Relaxed structures: Ti2V2C3

Films of Ti2V2C3 with (010) faces were cut to different thicknesses. Each has the bulk's composition, and bare surfaces. Indices refer to the conventional cell of the ordered crystal (C2/m). The in-plane lattice was held at the bulk's, and all atoms relaxed.

The (010) surface of Ti2V2C3 (C2/m), 4.5 Å film, relaxed in PBEsol:
21
Lattice="5.0809 0 0 -2.3681 9.6904 0 0 0 15.9998" pbc="T T F"
C 0.885 2.312 6.519
C -1.184 4.845 6.473
C 1.828 7.379 6.519
Ti 4.294 1.246 6.593
Ti -1.582 8.444 6.593
V 2.472 3.575 6.766
V 0.241 6.116 6.766
C 0 0 8
V 1.598 1.292 8
C 3.369 2.338 8
Ti -0.079 3.739 8
Ti 2.792 5.951 8
C -0.656 7.353 8
V 1.115 8.398 8
V 2.472 3.575 9.234
V 0.241 6.116 9.234
Ti 4.294 1.246 9.406
Ti -1.582 8.444 9.406
C 0.885 2.312 9.481
C -1.184 4.845 9.527
C 1.828 7.379 9.481

The (010) surface of Ti2V2C3 (C2/m), 6.0 Å film, spin-polarized, relaxed in PBEsol:
28
Lattice="5.0809 0 0 -2.3681 9.6904 0 0 0 17.4996" pbc="T T F"
C 0.769 2.365 6.537
C -1.184 4.845 6.462
C 1.944 7.326 6.537
Ti 4.169 1.281 6.626
Ti -1.456 8.41 6.626
V 2.404 3.587 6.666
V 0.309 6.104 6.666
C 0 0 7.919
V 1.482 1.364 8
C 3.215 2.394 7.999
Ti -0.205 3.704 7.971
Ti 2.918 5.986 7.971
C -0.502 7.296 7.999
V 1.23 8.327 8
Ti 4.102 1.141 9.528
C 0.682 2.451 9.5
V 2.415 3.482 9.5
V 0.298 6.209 9.5
C 2.031 7.24 9.5
Ti -1.389 8.549 9.528
C -1.184 4.845 9.581
V 1.493 1.258 10.833
V 1.22 8.432 10.833
Ti -0.272 3.565 10.873
Ti 2.985 6.126 10.873
C 0 0 11.037
C 3.128 2.481 10.963
C -0.416 7.21 10.963

The (010) surface of Ti2V2C3 (C2/m), 7.5 Å film, relaxed in PBEsol:
35
Lattice="5.0809 0 0 -2.3681 9.6904 0 0 0 18.9995" pbc="T T F"
C 0.835 2.352 6.549
C -1.184 4.845 6.495
C 1.878 7.338 6.549
Ti 4.208 1.284 6.615
V 2.487 3.517 6.65
V 0.226 6.174 6.65
Ti -1.495 8.406 6.615
C 0 0 7.913
V 1.553 1.327 7.983
C 3.308 2.378 8.004
Ti -0.111 3.743 7.983
Ti 2.824 5.947 7.983
C -0.595 7.312 8.004
V 1.16 8.363 7.983
Ti 4.232 1.209 9.5
C 0.792 2.441 9.5
V 2.528 3.424 9.5
C -1.184 4.845 9.5
V 0.185 6.266 9.5
C 1.921 7.249 9.5
Ti -1.52 8.481 9.5
V 1.553 1.327 11.017
C 3.308 2.378 10.995
Ti -0.111 3.743 11.016
Ti 2.824 5.947 11.016
C -0.595 7.312 10.995
V 1.16 8.363 11.017
C 0 0 11.086
V 2.487 3.517 12.35
V 0.226 6.174 12.35
Ti 4.208 1.284 12.385
Ti -1.495 8.406 12.385
C 0.835 2.352 12.45
C -1.184 4.845 12.505
C 1.878 7.338 12.45
